Relaxed structures: La2RhCo3As4

In La2RhCo3As4, one Co atom in 9 (5-fold site) was replaced by Mn, Ru or Pt. All runs used one cell of 30 atoms, in which the atoms and the lattice relaxed.

La2RhCo3As4 (C222), spin-polarized, relaxed in PBEsol:
{"group": "C222", "cell": {"a": 5.898, "b": 5.909, "c": 9.497}, "sites": [["As", "2c", 0, 0.5, 0.5], ["As", "2d", 0, 0, 0.5], ["As", "4k", 0.25, 0.25, 0.8605], ["Co", "2a", 0, 0, 0], ["Co", "4k", 0.25, 0.25, 0.6121], ["La", "4k", 0.25, 0.25, 0.2564], ["Rh", "2b", 0, 0.5, 0]]}

Mn substituting for Co (5-fold site) in La2RhCo3As4 (C222), 1 in 9, spin-polarized, relaxed in PBEsol:
30
Lattice="4.1851 4.1857 0 -8.383 4.1985 0 0 0 9.4898" pbc="T T T"
Rh -2.107 2.098 0.01
Co 0 4.203 0.015
Rh -6.28 6.291 0.01
Co -4.202 8.371 0.015
As -6.288 4.192 1.321
As -2.099 4.197 1.321
As 2.09 4.188 1.32
La -4.193 2.101 2.43
La -0.002 2.095 2.422
La -4.194 6.287 2.43
Co -6.275 4.183 3.68
Co -2.112 4.205 3.68
Co 2.09 4.188 3.668
As -2.123 2.099 4.726
As -0.006 4.216 4.726
As -6.265 6.29 4.726
As -4.196 8.358 4.726
As -4.194 4.194 4.753
As -2.101 6.287 4.754
Co -4.194 2.102 5.809
Mn -0.002 2.095 5.82
Co -4.193 6.286 5.809
La -6.28 4.189 7.064
La -2.108 4.2 7.064
La 2.09 4.188 7.063
As -4.196 2.104 8.165
As -0.002 2.095 8.189
As -4.192 6.284 8.165
Co -4.194 4.194 9.488
Rh -2.101 6.287 9.489

Mn substituting for Co (5-fold site) in La2RhCo3As4 (C222), 1 in 9, spin-polarized, relaxed in r2SCAN (doubtful):
30
Lattice="4.2882 4.2839 0 -8.5865 4.2939 0 0 0 9.4914" pbc="T T T"
Rh -2.186 2.143 0.011
Co 0.002 4.328 0.011
Rh -6.403 6.438 0.011
Co -4.304 8.538 0.011
As -6.441 4.289 1.309
As -2.149 4.292 1.309
As 2.142 4.286 1.319
La -0.002 2.144 2.379
La -4.31 2.163 2.383
La -4.28 6.419 2.383
Co -6.422 4.274 3.723
Co -2.168 4.307 3.723
Co 2.142 4.286 3.712
As -2.241 2.157 4.709
As -4.295 4.291 4.743
As -0.014 4.383 4.706
As -6.349 6.424 4.709
As -2.151 6.433 4.748
As -4.288 8.482 4.706
Mn -0.002 2.144 5.8
Co -4.313 2.167 5.778
Co -4.276 6.415 5.778
La -6.414 4.271 7.09
La -2.176 4.31 7.09
La 2.142 4.286 7.093
As -4.308 2.168 8.181
As -4.282 6.413 8.181
As -0.002 2.144 8.311
Co -4.295 4.291 9.484
Rh -2.151 6.433 9.487

Ru substituting for Co (5-fold site) in La2RhCo3As4 (C222), 1 in 9, spin-polarized, relaxed in PBEsol:
30
Lattice="4.1906 4.1896 0 -8.3926 4.201 0 0 0 9.532" pbc="T T T"
Rh -2.123 2.099 0.024
Co -0.001 4.21 0.026
Rh -6.273 6.296 0.024
Co -4.205 8.375 0.026
As -6.297 4.193 1.322
As -2.099 4.201 1.322
As 2.093 4.192 1.333
La -4.209 2.114 2.433
La -4.187 6.281 2.433
La -0.002 2.097 2.451
Co -6.281 4.184 3.683
Co -2.115 4.211 3.683
Co 2.093 4.192 3.68
As -2.154 2.105 4.728
As -0.01 4.248 4.728
As -6.243 6.29 4.728
As -4.196 8.336 4.728
As -4.198 4.197 4.766
As -2.103 6.292 4.767
Co -4.214 2.118 5.832
Co -4.183 6.276 5.832
Ru -0.002 2.097 5.875
La -6.291 4.196 7.092
La -2.105 4.199 7.092
La 2.093 4.192 7.089
As -4.196 6.293 8.196
As -0.01 6.291 8.196
As -0.002 2.097 8.308
Co -4.198 4.197 9.529
Rh -2.103 6.292 9.525

Ru substituting for Co (5-fold site) in La2RhCo3As4 (C222), 1 in 9, spin-polarized, relaxed in r2SCAN (doubtful):
30
Lattice="4.2709 4.2707 0 -8.5369 4.2658 0 0 0 9.5233" pbc="T T T"
Rh -2.154 2.138 0.022
Co 0.005 4.288 0.025
Rh -6.382 6.397 0.022
Co -4.269 8.518 0.025
As -6.404 4.26 1.31
As -2.132 4.275 1.31
As 2.136 4.27 1.317
La -4.281 2.143 2.422
La 0.001 2.135 2.441
La -4.255 6.391 2.422
Co -6.388 4.251 3.717
Co -2.147 4.284 3.717
Co 2.136 4.27 3.711
As -2.186 2.139 4.726
As -0.003 4.321 4.727
As -6.349 6.396 4.726
As -4.261 8.484 4.727
As -4.268 4.267 4.76
As -2.132 6.403 4.762
Co -4.283 2.15 5.789
Ru 0.001 2.135 5.847
Co -4.252 6.385 5.789
La -6.398 4.261 7.089
La -2.137 4.274 7.089
La 2.136 4.27 7.086
As -4.273 2.135 8.203
As -4.263 6.4 8.203
As 0.001 2.135 8.31
Co -4.268 4.267 9.517
Rh -2.132 6.403 9.517

Pt substituting for Co (5-fold site) in La2RhCo3As4 (C222), 1 in 9, spin-polarized, relaxed in PBEsol:
30
Lattice="4.2021 4.1953 0 -8.4111 4.2022 0 0 0 9.5523" pbc="T T T"
Rh -2.148 2.093 0.025
Co 0.003 4.225 0.024
Rh -6.265 6.306 0.025
Co -4.215 8.37 0.024
As -6.315 4.2 1.322
As -2.099 4.2 1.322
As 2.1 4.196 1.352
La -4.236 2.131 2.402
La -4.178 6.269 2.402
La -0.001 2.099 2.456
Co -6.3 4.192 3.689
Co -2.114 4.208 3.689
Co 2.1 4.196 3.703
As -2.199 2.111 4.719
As -0.013 4.293 4.717
As -6.215 6.289 4.719
As -4.198 8.302 4.717
As -4.207 4.2 4.767
As -2.106 6.297 4.769
Co -4.224 2.118 5.845
Co -4.19 6.281 5.845
Pt -0.001 2.099 5.938
La -6.302 4.198 7.115
La -2.111 4.202 7.115
La 2.1 4.196 7.11
As -4.214 2.105 8.209
As -4.199 6.295 8.209
As -0.001 2.099 8.426
Co -4.207 4.2 9.542
Rh -2.106 6.297 9.539

Pt substituting for Co (5-fold site) in La2RhCo3As4 (C222), 1 in 9, spin-polarized, relaxed in r2SCAN (doubtful):
30
Lattice="4.279 4.2752 0 -8.5597 4.277 0 0 0 9.5355" pbc="T T T"
Rh -2.182 2.133 0.024
Co 0.007 4.31 0.024
Rh -6.379 6.42 0.024
Co -4.288 8.518 0.024
As -6.424 4.275 1.307
As -2.137 4.278 1.307
As 2.139 4.275 1.333
La 0 2.138 2.447
La -4.312 2.169 2.39
La -4.249 6.384 2.39
Co -6.412 4.267 3.723
Co -2.148 4.286 3.723
Co 2.139 4.275 3.735
As -2.24 2.15 4.712
As -0.011 4.375 4.714
As -6.32 6.402 4.712
As -4.27 8.453 4.714
As -4.28 4.276 4.759
As -2.141 6.414 4.761
Co -4.297 2.157 5.799
Co -4.263 6.396 5.799
Pt 0 2.138 5.884
La -6.418 4.273 7.106
La -2.143 4.279 7.106
La 2.139 4.275 7.1
As -4.289 2.146 8.209
As -4.272 6.407 8.209
As 0 2.138 8.42
Co -4.28 4.276 9.524
Rh -2.141 6.414 9.522
